Relaxed structures: InAlO3

One point defect at a time was put into InAlO3: O vacancy (site 1 of 3); In vacancy. The perfect cell has 30 atoms. Its lattice was held, and the atoms relaxed.

A neutral O vacancy (site 1 of 3) in InAlO3 (C2/m), 30-atom cell, relaxed in PBEsol (VASP):
29
Lattice="1.3168 -3.1723 -5.7767 6.4183 4.7584 0.1827 6.4183 -4.7584 0.1827" pbc="T T T"
O 3.207 -3.188 -5.292
O 9.614 -4.763 -5.099
O 9.648 -1.57 -5.096
Al 6.331 -1.585 -4.431
Al 6.335 -4.749 -4.34
O 7.128 -6.34 -4.192
O 7.165 -3.183 -4.217
Al 12.732 -3.199 -4.215
O 7.165 -0.009 -4.162
In 2.901 -1.594 -3.95
In 9.339 -3.179 -3.757
In 9.304 0.011 -3.732
O 4.987 -1.594 -3.263
O 4.993 -4.719 -3.182
O 11.427 -3.215 -2.984
O 2.719 -0.012 -2.409
O 9.161 -1.594 -2.232
O 9.142 1.604 -2.209
In 4.833 -0.122 -1.551
In 11.281 -1.579 -1.499
In 4.797 -2.996 -1.447
O 7.005 -3.164 -1.292
O 7.018 -0.009 -1.278
O 6.995 3.173 -1.288
Al 1.382 0.003 -1.202
Al 7.837 -1.59 -1.017
Al 7.801 1.587 -1.004
O 4.554 1.576 -0.351
O 10.954 0.002 -0.141

A neutral In vacancy in InAlO3 (C2/m), 30-atom cell, spin-polarized, relaxed in PBEsol (VASP):
29
Lattice="1.3168 -3.1723 -5.7767 6.4183 4.7584 0.1827 6.4183 -4.7584 0.1827" pbc="T T T"
O 3.509 -3.345 -5.415
O 9.97 -4.642 -5.272
O 9.461 -1.559 -5.053
Al 6.254 -4.735 -4.375
Al 6.384 -1.585 -4.379
O 7.057 -6.315 -4.207
Al 12.712 -3.157 -4.214
O 7.156 0.058 -4.177
O 7.159 -3.22 -4.132
In 9.303 -3.26 -3.801
In 9.265 0.088 -3.714
O 4.974 -4.756 -3.137
O 11.408 -3.143 -3.01
O 5.264 -1.603 -3.014
O 2.767 0.148 -2.384
O 9.109 -1.615 -2.284
O 9.128 1.448 -2.105
In 4.74 -3.135 -1.67
In 4.793 -0.009 -1.703
In 11.194 -1.593 -1.477
O 6.988 3.186 -1.369
Al 1.451 -0.015 -1.257
O 6.948 -0.035 -1.23
O 6.958 -3.2 -1.09
Al 7.809 -1.598 -1.068
Al 7.77 1.564 -0.996
O 4.346 -1.551 -0.269
O 4.687 1.579 -0.318
O 10.875 0.001 -0.127
